Monoclinic Sb16TeSe5 from first principles

Sb16TeSe5 was derived from Sb8Te3 (R-3m) by replacing 83.3% of the Te by Se in an ordered pattern.

We optimised the atoms and lattice with plane-wave r2SCAN+rVV10 in VASP, keeping the symmetry.

Computing times, on virtual CPUs of a shared Intel Xeon server
Method | k-points | One run
r2SCAN+rVV10 (VASP) | 8×5×2 | 4.3 min on 16 CPUs
HSE06 (VASP) | 4×3×1 | 7.7 min on 16 CPUs
HSEsol (VASP) | 4×3×1 | 8.4 min on 16 CPUs
One run is the wall time to compute the 22-atom cell from scratch, at fixed geometry with those k-points, plus any analysis of its bands, orbitals and charges, which differs between methods.

data_Sb16TeSe5
_symmetry_space_group_name_H-M 'P2/m'
_symmetry_Int_Tables_number 10
_cell_length_a 7.313
_cell_length_b 4.24
_cell_length_c 21.19
_cell_angle_alpha 90
_cell_angle_beta 96.44
_cell_angle_gamma 90
loop_
_atom_site_label
_atom_site_fract_x
_atom_site_fract_y
_atom_site_fract_z
Sb1 0.0905 0 0.2742
Sb2 0.5925 0.5 0.2739
Sb3 0.1789 0 0.537
Sb4 0.3211 0.5 0.463
Sb5 0.8692 0.5 0.0872
Sb6 0.3581 0 0.0913
Sb7 0.0504 0.5 0.6513
Sb8 0.4494 0 0.3479
Se1 0 0 0
Te1 0.5 0.5 0
Se2 0.7211 0 0.1557
Se3 0.2199 0.5 0.1615

Property | r2SCAN+rVV10
Formation energy (eV/atom) | −0.095
Volume per atom (Å³) | 29.68

It has no band gap in r2SCAN+rVV10.

Its r2SCAN+rVV10 energy of mixing from Sb8Te3 and Sb8Se3 in the R-3m structure is +7 meV/atom.